Relaxed structures: TiW2NbO8

A uniaxial stress strained TiW2NbO8 along [010]. Positive strain is tensile. Indices refer to the conventional cell of the ordered crystal (Pmmm). The atoms and the rest of the lattice relaxed, so that the only stress is the imposed one.

TiW2NbO8 (Pmmm), relaxed in PBE (SIESTA):
{"group": "Pmmm", "cell": {"a": 2.854, "b": 6.895, "c": 6.949}, "sites": [["Nb", "1b", 0.5, 0, 0], ["O", "2o", 0.5, 0.2908, 0], ["O", "2p", 0.5, 0.2089, 0.5], ["O", "2q", 0, 0, 0.2106], ["O", "2r", 0, 0.5, 0.2858], ["Ti", "1c", 0, 0, 0.5], ["W", "1e", 0, 0.5, 0], ["W", "1h", 0.5, 0.5, 0.5]]}

TiW2NbO8 (Pmmm), +1% uniaxial strain along [010], relaxed in r2SCAN (VASP):
{"group": "Pmmm", "cell": {"a": 2.813, "b": 6.925, "c": 6.925}, "sites": [["Nb", "1b", 0.5, 0, 0], ["O", "2o", 0.5, 0.2886, 0], ["O", "2p", 0.5, 0.2113, 0.5], ["O", "2q", 0, 0, 0.2122], ["O", "2r", 0, 0.5, 0.284], ["Ti", "1c", 0, 0, 0.5], ["W", "1e", 0, 0.5, 0], ["W", "1h", 0.5, 0.5, 0.5]]}

TiW2NbO8 (Pmmm), +1% uniaxial strain along [010], relaxed in PBEsol (GPAW):
{"group": "Pmmm", "cell": {"a": 2.794, "b": 6.903, "c": 6.907}, "sites": [["Nb", "1b", 0.5, 0, 0], ["O", "2m", 0, 0.2114, 0], ["O", "2n", 0, 0.285, 0.5], ["O", "2s", 0.5, 0, 0.2889], ["O", "2t", 0.5, 0.5, 0.2114], ["Ti", "1e", 0, 0.5, 0], ["W", "1c", 0, 0, 0.5], ["W", "1h", 0.5, 0.5, 0.5]]}

TiW2NbO8 (Pmmm), +1% uniaxial strain along [010], relaxed in PBE (SIESTA):
{"group": "Pmmm", "cell": {"a": 2.838, "b": 6.957, "c": 6.964}, "sites": [["Nb", "1b", 0.5, 0, 0], ["O", "2m", 0, 0.2111, 0], ["O", "2n", 0, 0.2854, 0.5], ["O", "2s", 0.5, 0, 0.2902], ["O", "2t", 0.5, 0.5, 0.2104], ["Ti", "1e", 0, 0.5, 0], ["W", "1c", 0, 0, 0.5], ["W", "1h", 0.5, 0.5, 0.5]]}

TiW2NbO8 (Pmmm), +2% uniaxial strain along [010], relaxed in r2SCAN (VASP):
{"group": "Pmmm", "cell": {"a": 2.8, "b": 6.931, "c": 6.993}, "sites": [["Nb", "1b", 0.5, 0, 0], ["O", "2m", 0, 0.2128, 0], ["O", "2n", 0, 0.2836, 0.5], ["O", "2s", 0.5, 0, 0.2881], ["O", "2t", 0.5, 0.5, 0.2131], ["Ti", "1e", 0, 0.5, 0], ["W", "1c", 0, 0, 0.5], ["W", "1h", 0.5, 0.5, 0.5]]}

TiW2NbO8 (Pmmm), +2% uniaxial strain along [010], relaxed in PBEsol (GPAW):
{"group": "Pmmm", "cell": {"a": 2.781, "b": 6.908, "c": 6.976}, "sites": [["Nb", "1b", 0.5, 0, 0], ["O", "2m", 0, 0.2117, 0], ["O", "2n", 0, 0.2847, 0.5], ["O", "2s", 0.5, 0, 0.2885], ["O", "2t", 0.5, 0.5, 0.2129], ["Ti", "1e", 0, 0.5, 0], ["W", "1c", 0, 0, 0.5], ["W", "1h", 0.5, 0.5, 0.5]]}

TiW2NbO8 (Pmmm), +2% uniaxial strain along [010], relaxed in PBE (SIESTA):
{"group": "Pmmm", "cell": {"a": 2.825, "b": 6.962, "c": 7.033}, "sites": [["Nb", "1b", 0.5, 0, 0], ["O", "2m", 0, 0.2115, 0], ["O", "2n", 0, 0.2851, 0.5], ["O", "2s", 0.5, 0, 0.2899], ["O", "2t", 0.5, 0.5, 0.2119], ["Ti", "1e", 0, 0.5, 0], ["W", "1c", 0, 0, 0.5], ["W", "1h", 0.5, 0.5, 0.5]]}

TiW2NbO8 (Pmmm), +3% uniaxial strain along [010], relaxed in r2SCAN (VASP):
{"group": "Pmmm", "cell": {"a": 2.787, "b": 6.934, "c": 7.062}, "sites": [["Nb", "1b", 0.5, 0, 0], ["O", "2m", 0, 0.2135, 0], ["O", "2n", 0, 0.2832, 0.5], ["O", "2s", 0.5, 0, 0.2878], ["O", "2t", 0.5, 0.5, 0.2153], ["Ti", "1e", 0, 0.5, 0], ["W", "1c", 0, 0, 0.5], ["W", "1h", 0.5, 0.5, 0.5]]}

TiW2NbO8 (Pmmm), +3% uniaxial strain along [010], relaxed in PBEsol (GPAW):
{"group": "Pmmm", "cell": {"a": 2.771, "b": 6.909, "c": 7.044}, "sites": [["Nb", "1b", 0.5, 0, 0], ["O", "2m", 0, 0.2119, 0], ["O", "2n", 0, 0.2845, 0.5], ["O", "2s", 0.5, 0, 0.2884], ["O", "2t", 0.5, 0.5, 0.2143], ["Ti", "1e", 0, 0.5, 0], ["W", "1c", 0, 0, 0.5], ["W", "1h", 0.5, 0.5, 0.5]]}

TiW2NbO8 (Pmmm), +3% uniaxial strain along [010], relaxed in PBE (SIESTA):
{"group": "Pmmm", "cell": {"a": 2.813, "b": 6.967, "c": 7.102}, "sites": [["Nb", "1b", 0.5, 0, 0], ["O", "2m", 0, 0.2119, 0], ["O", "2n", 0, 0.2848, 0.5], ["O", "2s", 0.5, 0, 0.2897], ["O", "2t", 0.5, 0.5, 0.2134], ["Ti", "1e", 0, 0.5, 0], ["W", "1c", 0, 0, 0.5], ["W", "1h", 0.5, 0.5, 0.5]]}

TiW2NbO8 (Pmmm), +3% uniaxial strain along [010], other dimensions held, relaxed in r2SCAN (VASP):
{"group": "Pmmm", "cell": {"a": 2.829, "b": 6.919, "c": 7.062}, "sites": [["Nb", "1b", 0.5, 0, 0], ["O", "2m", 0, 0.2114, 0], ["O", "2n", 0, 0.2844, 0.5], ["O", "2s", 0.5, 0, 0.289], ["O", "2t", 0.5, 0.5, 0.2136], ["Ti", "1e", 0, 0.5, 0], ["W", "1c", 0, 0, 0.5], ["W", "1h", 0.5, 0.5, 0.5]]}

TiW2NbO8 (Pmmm), +3% uniaxial strain along [010], other dimensions held, relaxed in PBEsol (GPAW):
{"group": "Pmmm", "cell": {"a": 2.808, "b": 6.894, "c": 7.044}, "sites": [["Nb", "1b", 0.5, 0, 0], ["O", "2m", 0, 0.2105, 0], ["O", "2n", 0, 0.2855, 0.5], ["O", "2s", 0.5, 0, 0.2895], ["O", "2t", 0.5, 0.5, 0.2134], ["Ti", "1e", 0, 0.5, 0], ["W", "1c", 0, 0, 0.5], ["W", "1h", 0.5, 0.5, 0.5]]}

TiW2NbO8 (Pmmm), +3% uniaxial strain along [010], other dimensions held, relaxed in PBE (SIESTA):
{"group": "Pmmm", "cell": {"a": 2.854, "b": 6.949, "c": 7.102}, "sites": [["Nb", "1b", 0.5, 0, 0], ["O", "2m", 0, 0.2102, 0], ["O", "2n", 0, 0.2859, 0.5], ["O", "2s", 0.5, 0, 0.2908], ["O", "2t", 0.5, 0.5, 0.2122], ["Ti", "1e", 0, 0.5, 0], ["W", "1c", 0, 0, 0.5], ["W", "1h", 0.5, 0.5, 0.5]]}
